Relaxed structures: YSc2N3

One point defect at a time was put into YSc2N3: Y-on-Sc antisite; Y vacancy; H interstitial. The perfect cell has 24 atoms. Its lattice was held, and the atoms relaxed.

A neutral Y-on-Sc antisite in YSc2N3 (P-3m1), 24-atom cell, relaxed in PBEsol (Quantum ESPRESSO):
{"group": "P3m1", "cell": {"a": 6.506, "c": 7.967}, "sites": [["N", "1a", 0, 0, 0.3193], ["N", "1b", "1/3", "2/3", 0.0007], ["N", "1c", "2/3", "1/3", 0.6799], ["N", "3d", 0.0009, 0.5005, 0.3194], ["N", "3d", 0.1703, 0.3406, 0.6762], ["N", "3d", 0.3424, 0.1712, 0.0041], ["Sc", "1c", "2/3", "1/3", 0.1594], ["Sc", "3d", 0.1682, 0.3364, 0.162], ["Sc", "3d", 0.5001, 0.0003, 0.8403], ["Y", "1a", 0, 0, 0.8417], ["Y", "1b", "1/3", "2/3", 0.4989], ["Y", "3d", 0.3347, 0.1673, 0.498]]}

A neutral H interstitial in YSc2N3 (P-3m1), 24-atom cell, relaxed in PBEsol (Quantum ESPRESSO):
{"group": "P3m1", "cell": {"a": 6.506, "c": 7.967}, "sites": [["H", "1a", 0, 0, 0.8698], ["N", "1a", 0, 0, 0.003], ["N", "1b", "1/3", "2/3", 0.6818], ["N", "1c", "2/3", "1/3", 0.3175], ["N", "3d", 0.0016, 0.5008, 0.9994], ["N", "3d", 0.1662, 0.3325, 0.3182], ["N", "3d", 0.3324, 0.1662, 0.6826], ["Sc", "1b", "1/3", "2/3", 0.162], ["Sc", "1c", "2/3", "1/3", 0.8392], ["Sc", "3d", 0.1754, 0.3508, 0.8382], ["Sc", "3d", 0.3382, 0.1691, 0.1609], ["Y", "1a", 0, 0, 0.5015], ["Y", "3d", 0.5005, 0.001, 0.4986]]}
